Relaxed structures: RbAu

In RbAu, a fraction x of the Rb atoms was replaced by Li. Every composition used one cell of 6 atoms with 3 of these sites, and the atoms and the lattice relaxed.

LiAu (R-3m), relaxed in PBE (VASP):
{"group": "R-3m", "cell": {"a": 4.421, "c": 5.392}, "sites": [["Au", "3b", 0, 0, 0.5], ["Li", "3a", 0, 0, 0]]}
